Relaxed structures: MoVS4

Biaxial strain was applied to MoVS4 in the (0001) plane. Positive strain is tensile. The atoms and the rest of the lattice relaxed, so that the only stress is the imposed one.

MoVS4 (P-6m2), +2% biaxial strain in the (0001) plane, spin-polarized, relaxed in PBE+D3(BJ) (VASP):
{"group": "P-6m2", "cell": {"a": 3.206, "c": 11.739}, "sites": [["Mo", "1c", "1/3", "2/3", 0], ["S", "2g", 0, 0, 0.1315], ["S", "2h", "1/3", "2/3", 0.3753], ["V", "1b", 0, 0, 0.5]]}

MoVS4 (P-6m2), +3% biaxial strain in the (0001) plane, spin-polarized, relaxed in PBE+D3(BJ) (VASP):
{"group": "P-6m2", "cell": {"a": 3.238, "c": 11.7}, "sites": [["Mo", "1c", "1/3", "2/3", 0], ["S", "2g", 0, 0, 0.1311], ["S", "2h", "1/3", "2/3", 0.3756], ["V", "1b", 0, 0, 0.5]]}

MoVS4 (P-6m2), +3% biaxial strain in the (0001) plane, other dimensions held, spin-polarized, relaxed in PBE+D3(BJ) (VASP):
{"group": "P-6m2", "cell": {"a": 3.238, "c": 11.818}, "sites": [["Mo", "1c", "1/3", "2/3", 0], ["S", "2g", 0, 0, 0.1299], ["S", "2h", "1/3", "2/3", 0.3766], ["V", "1b", 0, 0, 0.5]]}
